Relaxed structures: YZnGa2

In YZnGa2, every Y atom was replaced by La or Lu. Each began in the structure of YZnGa2, and the atoms and the lattice relaxed within its symmetry.

YZnGa2 (P4/mmm), relaxed in WC (GPAW):
{"group": "P4/mmm", "cell": {"a": 4.205, "c": 4.147}, "sites": [["Ga", "2e", 0, 0.5, 0.5], ["Y", "1a", 0, 0, 0], ["Zn", "1c", 0.5, 0.5, 0]]}

LaZnGa2 (P4/mmm), unstable to distortion according to a learned potential, relaxed in PBEsol (our DFT code):
{"group": "P4/mmm", "cell": {"a": 4.391, "c": 4.372}, "sites": [["Ga", "2e", 0, 0.5, 0.5], ["La", "1a", 0, 0, 0], ["Zn", "1c", 0.5, 0.5, 0]]}

LaZnGa2 (P4/mmm), unstable to distortion according to a learned potential, relaxed in WC (GPAW):
{"group": "P4/mmm", "cell": {"a": 4.4, "c": 4.372}, "sites": [["Ga", "2e", 0, 0.5, 0.5], ["La", "1a", 0, 0, 0], ["Zn", "1c", 0.5, 0.5, 0]]}

LaZnGa2 (P4/mmm), unstable to distortion according to a learned potential, relaxed in mBEEF (VASP):
{"group": "P4/mmm", "cell": {"a": 4.438, "c": 4.407}, "sites": [["Ga", "2e", 0, 0.5, 0.5], ["La", "1a", 0, 0, 0], ["Zn", "1c", 0.5, 0.5, 0]]}

LaZnGa2 (P4/mmm), unstable to distortion according to a learned potential, relaxed in HSE06 (our DFT code):
{"group": "P4/mmm", "cell": {"a": 4.467, "c": 4.431}, "sites": [["Ga", "2e", 0, 0.5, 0.5], ["La", "1a", 0, 0, 0], ["Zn", "1c", 0.5, 0.5, 0]]}

LuZnGa2 (P4/mmm), relaxed in PBEsol (our DFT code):
{"group": "P4/mmm", "cell": {"a": 4.12, "c": 4.063}, "sites": [["Ga", "2e", 0, 0.5, 0.5], ["Lu", "1a", 0, 0, 0], ["Zn", "1c", 0.5, 0.5, 0]]}

LuZnGa2 (P4/mmm), relaxed in WC (GPAW):
{"group": "P4/mmm", "cell": {"a": 4.131, "c": 4.072}, "sites": [["Ga", "2e", 0, 0.5, 0.5], ["Lu", "1a", 0, 0, 0], ["Zn", "1c", 0.5, 0.5, 0]]}

LuZnGa2 (P4/mmm), relaxed in mBEEF (VASP):
{"group": "P4/mmm", "cell": {"a": 4.159, "c": 4.114}, "sites": [["Ga", "2e", 0, 0.5, 0.5], ["Lu", "1a", 0, 0, 0], ["Zn", "1c", 0.5, 0.5, 0]]}

LuZnGa2 (P4/mmm), relaxed in HSE06 (our DFT code):
{"group": "P4/mmm", "cell": {"a": 4.183, "c": 4.159}, "sites": [["Ga", "2e", 0, 0.5, 0.5], ["Lu", "1a", 0, 0, 0], ["Zn", "1c", 0.5, 0.5, 0]]}
